Relaxed structures: Hf4CN3

The crystal structure of Hf4CN3 was changed from C2/m (form 1) to R-3m or C2/m (form 2). The composition was held, and the atoms and the lattice relaxed within each structure's symmetry.

Hf4CN3 (C2/m), started as C2/m (form 1), relaxed in r2SCAN (VASP):
{"group": "C2/m", "cell": {"a": 10.17, "b": 4.534, "c": 9.095, "beta": 116.59}, "sites": [["C", "4i", 0.2488, 0.5, 0.3726], ["Hf", "2a", 0, 0, 0], ["Hf", "2c", 0, 0, 0.5], ["Hf", "4i", 0.0014, 0.5, 0.2503], ["Hf", "4i", 0.2485, 0.5, 0.1283], ["Hf", "4i", 0.2496, 0.5, 0.6218], ["N", "2b", 0, 0.5, 0], ["N", "2d", 0, 0.5, 0.5], ["N", "4i", 0.0023, 0, 0.7528], ["N", "4i", 0.249, 0, 0.1223]]}

Hf4CN3 (C2/m), started as C2/m (form 1), relaxed in PBEsol (Quantum ESPRESSO):
{"group": "C2/m", "cell": {"a": 10.132, "b": 4.518, "c": 9.059, "beta": 116.58}, "sites": [["C", "4i", 0.2489, 0.5, 0.373], ["Hf", "2a", 0, 0, 0], ["Hf", "2c", 0, 0, 0.5], ["Hf", "4i", 0.0008, 0.5, 0.2502], ["Hf", "4i", 0.2487, 0.5, 0.1274], ["Hf", "4i", 0.2498, 0.5, 0.6227], ["N", "2b", 0, 0.5, 0], ["N", "2d", 0, 0.5, 0.5], ["N", "4i", 0.0019, 0, 0.7523], ["N", "4i", 0.249, 0, 0.1227]]}

Hf4CN3 (C2/m), started as C2/m (form 1), relaxed in PBE (CP2K):
{"group": "C2/m", "cell": {"a": 10.195, "b": 4.547, "c": 9.118, "beta": 116.59}, "sites": [["C", "4i", 0.2489, 0.5, 0.3729], ["Hf", "2a", 0, 0, 0], ["Hf", "2c", 0, 0, 0.5], ["Hf", "4i", 0.0013, 0.5, 0.2504], ["Hf", "4i", 0.2487, 0.5, 0.128], ["Hf", "4i", 0.2497, 0.5, 0.6221], ["N", "2b", 0, 0.5, 0], ["N", "2d", 0, 0.5, 0.5], ["N", "4i", 0.002, 0, 0.7526], ["N", "4i", 0.249, 0, 0.1225]]}

Hf4CN3 (R-3m), relaxed in PBE (CP2K):
{"group": "R-3m", "cell": {"a": 3.222, "c": 31.561}, "sites": [["C", "3a", 0, 0, 0], ["Hf", "6c", 0, 0, 0.1258], ["Hf", "6c", 0, 0, 0.3744], ["N", "3b", 0, 0, 0.5], ["N", "6c", 0, 0, 0.2485]]}

Hf4CN3 (C2/m), started as C2/m (form 2), relaxed in r2SCAN (VASP):
{"group": "C2/m", "cell": {"a": 10.177, "b": 4.534, "c": 9.092, "beta": 116.55}, "sites": [["C", "4i", 0.1259, 0.5, 0.6887], ["Hf", "4i", 0.1218, 0.5, 0.4395], ["Hf", "4i", 0.1231, 0.5, 0.9322], ["Hf", "4i", 0.1274, 0, 0.6887], ["Hf", "4i", 0.1283, 0, 0.1894], ["N", "4i", 0.124, 0.5, 0.1858], ["N", "4i", 0.1248, 0, 0.4363], ["N", "4i", 0.1253, 0, 0.9388]]}

Hf4CN3 (C2/m), started as C2/m (form 2), relaxed in PBEsol (Quantum ESPRESSO):
{"group": "C2/m", "cell": {"a": 10.134, "b": 4.519, "c": 9.056, "beta": 116.53}, "sites": [["C", "4i", 0.1258, 0.5, 0.6884], ["Hf", "4i", 0.1228, 0.5, 0.439], ["Hf", "4i", 0.1238, 0.5, 0.9338], ["Hf", "4i", 0.1268, 0, 0.6884], ["Hf", "4i", 0.1271, 0, 0.1887], ["N", "4i", 0.1242, 0.5, 0.1863], ["N", "4i", 0.1246, 0, 0.4366], ["N", "4i", 0.1254, 0, 0.9385]]}

Hf4CN3 (C2/m), started as C2/m (form 2), relaxed in PBE (CP2K):
{"group": "C2/m", "cell": {"a": 10.202, "b": 4.546, "c": 9.114, "beta": 116.55}, "sites": [["C", "4i", 0.1258, 0.5, 0.6885], ["Hf", "4i", 0.1222, 0.5, 0.4392], ["Hf", "4i", 0.1235, 0.5, 0.933], ["Hf", "4i", 0.1269, 0, 0.6885], ["Hf", "4i", 0.1279, 0, 0.1891], ["N", "4i", 0.1242, 0.5, 0.1861], ["N", "4i", 0.1247, 0, 0.4365], ["N", "4i", 0.1253, 0, 0.9386]]}
